Relaxed structures: Sn

In pure Sn, a fraction x of the Sn atoms was replaced by Pb. Every composition used one cell of 8 atoms, and the atoms and the lattice relaxed.

Sn (I41/amd), relaxed in r2SCAN (our DFT code):
{"group": "I4_1/amd", "origin": 2, "cell": {"a": 5.85, "c": 3.227}, "sites": [["Sn", "4a", 0, 0.25, 0.875]]}

Sn (I41/amd), relaxed in PBEsol+SOC (VASP):
{"group": "I4_1/amd", "origin": 2, "cell": {"a": 5.81, "c": 3.195}, "sites": [["Sn", "4b", 0, 0.25, 0.375]]}

Sn (I41/amd), relaxed in MS2 (VASP):
{"group": "I4_1/amd", "origin": 2, "cell": {"a": 5.795, "c": 3.172}, "sites": [["Sn", "4a", 0, 0.25, 0.875]]}

Sn (I41/amd), relaxed in HSE06 (our DFT code):
{"group": "I4_1/amd", "origin": 2, "cell": {"a": 5.845, "c": 3.198}, "sites": [["Sn", "4a", 0, 0.25, 0.875]]}

Sn3Pb (I-42d), relaxed in PBEsol (our DFT code):
{"group": "I-42d", "cell": {"a": 8.384, "c": 6.4}, "sites": [["Pb", "4a", 0, 0, 0], ["Sn", "4b", 0, 0, 0.5], ["Sn", "8d", 0.2352, 0.75, 0.625]]}

Sn3Pb (I-42d), relaxed in PBEsol+SOC (VASP):
{"group": "I-42d", "cell": {"a": 8.39, "c": 6.407}, "sites": [["Pb", "4a", 0, 0, 0], ["Sn", "4b", 0, 0, 0.5], ["Sn", "8d", 0.2349, 0.75, 0.625]]}

Sn3Pb (I-42d), relaxed in MS2 (VASP):
{"group": "I-42d", "cell": {"a": 8.341, "c": 6.392}, "sites": [["Pb", "4a", 0, 0, 0], ["Sn", "4b", 0, 0, 0.5], ["Sn", "8d", 0.2362, 0.75, 0.625]]}

Sn3Pb (I-42d), relaxed in HSE06 (our DFT code):
{"group": "I-42d", "cell": {"a": 8.412, "c": 6.47}, "sites": [["Pb", "4a", 0, 0, 0], ["Sn", "4b", 0, 0, 0.5], ["Sn", "8d", 0.233, 0.75, 0.625]]}

SnPb (I-4m2), relaxed in r2SCAN (our DFT code):
{"group": "I-4m2", "cell": {"a": 6.096, "c": 3.236}, "sites": [["Pb", "2d", 0, 0.5, 0.75], ["Sn", "2a", 0, 0, 0]]}

SnPb (I-4m2), relaxed in PBEsol (our DFT code):
{"group": "I-4m2", "cell": {"a": 6.038, "c": 3.202}, "sites": [["Pb", "2c", 0, 0.5, 0.25], ["Sn", "2a", 0, 0, 0]]}

SnPb (I-4m2), relaxed in PBEsol+SOC (VASP):
{"group": "I-4m2", "cell": {"a": 6.037, "c": 3.21}, "sites": [["Pb", "2c", 0, 0.5, 0.25], ["Sn", "2a", 0, 0, 0]]}

SnPb (I-4m2), relaxed in MS2 (VASP):
{"group": "I-4m2", "cell": {"a": 6.022, "c": 3.184}, "sites": [["Pb", "2c", 0, 0.5, 0.25], ["Sn", "2a", 0, 0, 0]]}

SnPb (I-4m2), relaxed in HSE06 (our DFT code):
{"group": "I-4m2", "cell": {"a": 6.016, "c": 3.277}, "sites": [["Pb", "2d", 0, 0.5, 0.75], ["Sn", "2a", 0, 0, 0]]}

SnPb3 (I-42d), unstable to distortion according to a learned potential, relaxed in PBEsol (our DFT code):
{"group": "I-42d", "cell": {"a": 8.657, "c": 6.458}, "sites": [["Pb", "4a", 0, 0, 0], ["Pb", "8d", 0.2353, 0.75, 0.625], ["Sn", "4b", 0, 0, 0.5]]}

SnPb3 (I-42d), unstable to distortion according to a learned potential, relaxed in PBEsol+SOC (VASP):
{"group": "I-42d", "cell": {"a": 8.652, "c": 6.492}, "sites": [["Pb", "4b", 0, 0, 0.5], ["Pb", "8d", 0.236, 0.25, 0.125], ["Sn", "4a", 0, 0, 0]]}

SnPb3 (I-42d), unstable to distortion according to a learned potential, relaxed in MS2 (VASP):
{"group": "I-42d", "cell": {"a": 8.618, "c": 6.435}, "sites": [["Pb", "4a", 0, 0, 0], ["Pb", "8d", 0.2364, 0.75, 0.625], ["Sn", "4b", 0, 0, 0.5]]}

SnPb3 (I-42d), unstable to distortion according to a learned potential, relaxed in HSE06 (our DFT code):
{"group": "I-42d", "cell": {"a": 8.652, "c": 6.619}, "sites": [["Pb", "4b", 0, 0, 0.5], ["Pb", "8d", 0.231, 0.75, 0.125], ["Sn", "4a", 0, 0, 0]]}

Pb (I41/amd), relaxed in r2SCAN (our DFT code):
{"group": "I4_1/amd", "origin": 2, "cell": {"a": 6.238, "c": 3.307}, "sites": [["Pb", "4a", 0, 0.25, 0.875]]}

Pb (I41/amd), relaxed in PBEsol+SOC (VASP):
{"group": "I4_1/amd", "origin": 2, "cell": {"a": 6.176, "c": 3.296}, "sites": [["Pb", "4b", 0, 0.25, 0.375]]}

Pb (I41/amd), relaxed in MS2 (VASP):
{"group": "I4_1/amd", "origin": 2, "cell": {"a": 6.154, "c": 3.247}, "sites": [["Pb", "4a", 0, 0.25, 0.875]]}

Pb (I41/amd), relaxed in HSE06 (our DFT code):
{"group": "I4_1/amd", "origin": 2, "cell": {"a": 6.177, "c": 3.347}, "sites": [["Pb", "4b", 0, 0.25, 0.375]]}
